Relaxed structures: RuAl2

The amount of Hg in RuAl2 was varied, by putting it in place of one Al atom in cells of 27, 15 and 6 atoms. In each cell the atoms and the lattice relaxed.

RuAl2 (I4/mmm), relaxed in PBEsol+SOC (our DFT code):
{"group": "I4/mmm", "cell": {"a": 3.122, "c": 8.419}, "sites": [["Al", "4e", 0, 0, 0.3408], ["Ru", "2a", 0, 0, 0]]}

RuAl2 (I4/mmm), relaxed in r2SCAN+SOC (our DFT code):
{"group": "I4/mmm", "cell": {"a": 3.122, "c": 8.446}, "sites": [["Al", "4e", 0, 0, 0.3409], ["Ru", "2a", 0, 0, 0]]}

RuAl2 (I4/mmm), relaxed in MS0 (VASP):
{"group": "I4/mmm", "cell": {"a": 3.121, "c": 8.48}, "sites": [["Al", "4e", 0, 0, 0.3414], ["Ru", "2a", 0, 0, 0]]}

Hg substituting for Al in RuAl2 (I4/mmm), 5.56% Hg, relaxed in r2SCAN (our DFT code):
{"group": "I4mm", "cell": {"a": 9.39, "c": 8.561}, "sites": [["Al", "2a", 0, 0, 0.6726], ["Al", "8c", 0.1651, 0.1651, 0.182], ["Al", "8c", 0.17, 0.17, 0.4952], ["Al", "8d", 0, 0.3309, 0.9859], ["Al", "8d", 0, 0.3387, 0.6717], ["Hg", "2a", 0, 0, 0.0124], ["Ru", "2a", 0, 0, 0.3516], ["Ru", "8c", 0.1699, 0.1699, 0.8207], ["Ru", "8d", 0, 0.3335, 0.3353]]}

Hg substituting for Al in RuAl2 (I4/mmm), 5.56% Hg, relaxed in PBEsol (VASP):
{"group": "I4mm", "cell": {"a": 9.383, "c": 8.547}, "sites": [["Al", "2a", 0, 0, 0.6727], ["Al", "8c", 0.1646, 0.1646, 0.1824], ["Al", "8c", 0.1701, 0.1701, 0.4956], ["Al", "8d", 0, 0.3302, 0.9856], ["Al", "8d", 0, 0.3391, 0.6714], ["Hg", "2a", 0, 0, 0.0116], ["Ru", "2a", 0, 0, 0.3523], ["Ru", "8c", 0.1699, 0.1699, 0.82], ["Ru", "8d", 0, 0.3335, 0.3358]]}

Hg substituting for Al in RuAl2 (I4/mmm), 5.56% Hg, relaxed in PBEsol+SOC (our DFT code):
{"group": "I4mm", "cell": {"a": 9.382, "c": 8.536}, "sites": [["Al", "2a", 0, 0, 0.6731], ["Al", "8c", 0.1645, 0.1645, 0.1818], ["Al", "8c", 0.1699, 0.1699, 0.4955], ["Al", "8d", 0, 0.3305, 0.9859], ["Al", "8d", 0, 0.3389, 0.6715], ["Hg", "2a", 0, 0, 0.0117], ["Ru", "2a", 0, 0, 0.3516], ["Ru", "8c", 0.1698, 0.1698, 0.8207], ["Ru", "8d", 0, 0.3334, 0.3355]]}

Hg substituting for Al in RuAl2 (I4/mmm), 5.56% Hg, relaxed in r2SCAN+SOC (our DFT code):
{"group": "I4mm", "cell": {"a": 9.39, "c": 8.555}, "sites": [["Al", "2a", 0, 0, 0.6729], ["Al", "8c", 0.165, 0.165, 0.1816], ["Al", "8c", 0.1698, 0.1698, 0.4952], ["Al", "8d", 0, 0.331, 0.9861], ["Al", "8d", 0, 0.3386, 0.6717], ["Hg", "2a", 0, 0, 0.0127], ["Ru", "2a", 0, 0, 0.3514], ["Ru", "8c", 0.1698, 0.1698, 0.821], ["Ru", "8d", 0, 0.3334, 0.3352]]}

Hg substituting for Al in RuAl2 (I4/mmm), 5.56% Hg, relaxed in MS0 (VASP):
{"group": "I4mm", "cell": {"a": 9.382, "c": 8.59}, "sites": [["Al", "2a", 0, 0, 0.6752], ["Al", "8c", 0.1645, 0.1645, 0.1819], ["Al", "8c", 0.1696, 0.1696, 0.4947], ["Al", "8d", 0, 0.3306, 0.9853], ["Al", "8d", 0, 0.3387, 0.672], ["Hg", "2a", 0, 0, 0.0125], ["Ru", "2a", 0, 0, 0.3505], ["Ru", "8c", 0.17, 0.17, 0.8211], ["Ru", "8d", 0, 0.3334, 0.3354]]}

Hg substituting for Al in RuAl2 (I4/mmm), 5.56% Hg, relaxed in HSE06 (VASP):
{"group": "I4mm", "cell": {"a": 9.362, "c": 8.56}, "sites": [["Al", "2a", 0, 0, 0.6728], ["Al", "8c", 0.1652, 0.1652, 0.1832], ["Al", "8c", 0.1699, 0.1699, 0.4947], ["Al", "8d", 0, 0.33, 0.9851], ["Al", "8d", 0, 0.3381, 0.6723], ["Hg", "2a", 0, 0, 0.0117], ["Ru", "2a", 0, 0, 0.3504], ["Ru", "8c", 0.1697, 0.1697, 0.8201], ["Ru", "8d", 0, 0.3337, 0.3359]]}

Hg substituting for Al in RuAl2 (I4/mmm), 10% Hg, relaxed in r2SCAN (our DFT code):
{"group": "I4", "cell": {"a": 7.021, "c": 8.63}, "sites": [["Al", "2a", 0, 0, 0.142], ["Al", "8c", 0.098, 0.3016, 0.9558], ["Al", "8c", 0.1008, 0.3012, 0.6449], ["Hg", "2a", 0, 0, 0.4792], ["Ru", "2a", 0, 0, 0.8129], ["Ru", "8c", 0.1025, 0.3053, 0.2908]]}

Hg substituting for Al in RuAl2 (I4/mmm), 10% Hg, relaxed in PBEsol (VASP):
{"group": "I4", "cell": {"a": 7.017, "c": 8.607}, "sites": [["Al", "2a", 0, 0, 0.1424], ["Al", "8c", 0.0983, 0.3017, 0.9561], ["Al", "8c", 0.1009, 0.3008, 0.6447], ["Hg", "2a", 0, 0, 0.4787], ["Ru", "2a", 0, 0, 0.8132], ["Ru", "8c", 0.1025, 0.3054, 0.2907]]}

Hg substituting for Al in RuAl2 (I4/mmm), 10% Hg, relaxed in PBEsol+SOC (our DFT code):
{"group": "I4", "cell": {"a": 7.014, "c": 8.594}, "sites": [["Al", "2a", 0, 0, 0.1427], ["Al", "8c", 0.0981, 0.3016, 0.9561], ["Al", "8c", 0.1006, 0.3003, 0.6443], ["Hg", "2a", 0, 0, 0.4786], ["Ru", "2a", 0, 0, 0.8127], ["Ru", "8c", 0.1023, 0.3051, 0.2911]]}

Hg substituting for Al in RuAl2 (I4/mmm), 10% Hg, relaxed in r2SCAN+SOC (our DFT code):
{"group": "I4", "cell": {"a": 7.02, "c": 8.622}, "sites": [["Al", "2a", 0, 0, 0.1422], ["Al", "8c", 0.0979, 0.3016, 0.9559], ["Al", "8c", 0.1007, 0.3008, 0.6446], ["Hg", "2a", 0, 0, 0.4794], ["Ru", "2a", 0, 0, 0.8128], ["Ru", "8c", 0.1024, 0.3051, 0.291]]}

Hg substituting for Al in RuAl2 (I4/mmm), 10% Hg, relaxed in MS0 (VASP):
{"group": "I4", "cell": {"a": 7.009, "c": 8.661}, "sites": [["Al", "2a", 0, 0, 0.1447], ["Al", "8c", 0.0983, 0.3014, 0.9551], ["Al", "8c", 0.1006, 0.2998, 0.6447], ["Hg", "2a", 0, 0, 0.4792], ["Ru", "2a", 0, 0, 0.8113], ["Ru", "8c", 0.102, 0.3053, 0.2913]]}

Hg substituting for Al in RuAl2 (I4/mmm), 10% Hg, relaxed in HSE06 (VASP):
{"group": "I4", "cell": {"a": 6.995, "c": 8.636}, "sites": [["Al", "2a", 0, 0, 0.1438], ["Al", "8c", 0.098, 0.3011, 0.955], ["Al", "8c", 0.1009, 0.3016, 0.6456], ["Hg", "2a", 0, 0, 0.4795], ["Ru", "2a", 0, 0, 0.8118], ["Ru", "8c", 0.1025, 0.3057, 0.2906]]}

Hg substituting for Al in RuAl2 (I4/mmm), 25% Hg, relaxed in r2SCAN (our DFT code):
6
Lattice="-3.1105 -3.1105 0 -3.131 3.131 0 1.5655 -1.5655 -4.597" pbc="T T T"
Ru -1.565 1.565 -4.532
Ru -1.555 -1.555 -4.412
Al 0 0 -3.269
Al -3.121 0.01 -3.227
Hg -1.565 1.565 -1.621
Al -1.555 -1.555 -1.328

Hg substituting for Al in RuAl2 (I4/mmm), 25% Hg, relaxed in PBEsol (VASP):
6
Lattice="-3.1008 -3.1008 0 -3.1306 3.1306 0 1.5653 -1.5653 -4.5917" pbc="T T T"
Ru -1.565 1.565 -4.529
Ru -1.55 -1.55 -4.406
Al 0 0 -3.263
Al -3.116 0.015 -3.224
Hg -1.565 1.565 -1.617
Al -1.55 -1.55 -1.328

Hg substituting for Al in RuAl2 (I4/mmm), 25% Hg, relaxed in PBEsol+SOC (our DFT code):
6
Lattice="-3.1014 -3.1014 0 -3.125 3.125 0 1.5625 -1.5625 -4.5665" pbc="T T T"
Ru -1.562 1.562 -4.509
Ru -1.551 -1.551 -4.387
Al -3.113 0.012 -3.195
Al 0 0 -3.238
Hg -1.562 1.562 -1.61
Al -1.551 -1.551 -1.327

Hg substituting for Al in RuAl2 (I4/mmm), 25% Hg, relaxed in r2SCAN+SOC (our DFT code):
6
Lattice="-3.1092 -3.1092 0 -3.1297 3.1297 0 1.5649 -1.5649 -4.5826" pbc="T T T"
Ru -1.565 1.565 -4.522
Ru -1.555 -1.555 -4.4
Al 0 0 -3.252
Al -3.119 0.01 -3.21
Hg -1.565 1.565 -1.619
Al -1.555 -1.555 -1.328

Hg substituting for Al in RuAl2 (I4/mmm), 25% Hg, relaxed in MS0 (VASP):
6
Lattice="-3.0994 -3.0994 0 -3.1111 3.1111 0 1.5556 -1.5556 -4.6208" pbc="T T T"
Ru -1.55 -1.55 -4.461
Ru -1.556 1.556 -4.543
Al 0 0 -3.294
Al -3.105 0.006 -3.23
Hg -1.556 1.556 -1.64
Al -1.55 -1.55 -1.315

Hg substituting for Al in RuAl2 (I4/mmm), 25% Hg, relaxed in HSE06 (VASP):
6
Lattice="-3.101 -3.101 0 -3.1023 3.1023 0 1.5511 -1.5511 -4.6628" pbc="T T T"
Ru -1.551 1.551 -4.563
Ru -1.55 -1.55 -4.495
Al 0 0 -3.365
Al -3.102 0.001 -3.287
Hg -1.551 1.551 -1.644
Al -1.55 -1.55 -1.298
